Computed properties of FeIr2 (Fmmm)

The starting structure is a calculated one from the Alexandria database (agm003158128).

VASP relaxed the cell in PBEsol, with PBE PAW potentials (Fe, Ir), a 500 eV cutoff, Gaussian smearing of 0.1 eV. A copy was also relaxed with the machine-learned potential PET-OMat-S.

Computing times, on virtual CPUs of a shared Intel Xeon server
Method | k-points | One run
PBEsol (VASP) | 10×10×10 | not given
r2SCAN (VASP) | 10×10×10 | not given
PET-OMat-S | n/a | under 1 s on 1 CPU
PBEsol+DMFT (w2dynamics) | 16×16×16 | 7 min on 8 CPUs
One run is the wall time to compute the 6-atom cell from scratch, at fixed geometry with those k-points, plus any analysis of its bands, orbitals and charges, which differs between methods. DMFT's k-points and times are for primitive cells, which can have fewer atoms, and one run covers its bands and all the iterations of its loop.

To within 0.02 Å, the relaxed crystal has the higher symmetry I4/mmm. In a test of crystals so near a higher symmetry, about one in twenty had stopped over 1 meV per atom short of its minimum. The anisotropy is the energy with the spins across an axis, as a mean over such directions, less that with them along it. Here that axis is the orthorhombic axis of 10.89 Å. It is the spin-orbit part alone, with no dipolar or shape energy, for a perfectly ordered crystal at 0 K, from the magnetic force theorem on a finer k-mesh than the one listed (in the first method, 17×17×17). In tests on 17 metals, PBEsol gave the measured sign for 16, but came within a factor of two for only 10. Bulk FeIr2 was computed with one antiparallel order, which can lower its symmetry. At its relaxed geometry under PBEsol, the parallel order ends about 30 meV per magnetic atom higher, and no other order was tried.

Property | PBEsol | PET-OMat-S
Formation energy (eV/atom) | −0.037 | −0.038
Volume per atom (Å³) | 13.04 | 13.19
Magnetocrystalline anisotropy (positive for an easy axis), in meV/atom | −0.083 | n/a
Magnetocrystalline anisotropy per volume (positive for an easy axis), in MJ/m³ | −1.02 | n/a

It has no band gap in PBEsol, and the states at the Fermi level are mainly Ir d and Fe d. In GPAW, PBEsol gives a magnetocrystalline anisotropy (positive for an easy axis) of −0.052 meV/atom and a magnetocrystalline anisotropy per volume (positive for an easy axis) of −0.64 MJ/m³. Dynamical mean-field theory (PBEsol+DMFT in w2dynamics; U = 6.6 eV and J = 0.82 eV on Fe d) describes the paramagnet at 600 K. Such results depend on U and J. The paramagnet is a metal whose quasiparticles are damped, so its mass enhancement is rough. It has a mass enhancement of 2.0 and unscreened d moments of up to 1.2 μB.

At 0 K, PET-OMat-S finds no imaginary vibration in a supercell of 48 atoms.

{"space_group": "Fmmm (No. 69)", "abc_angstrom": [3.789, 3.79, 10.895], "angles": [90, 90, 90], "sites": [["Fe", "4a", 0, 0, 0], ["Ir", "8i", 0, 0, 0.3397]]}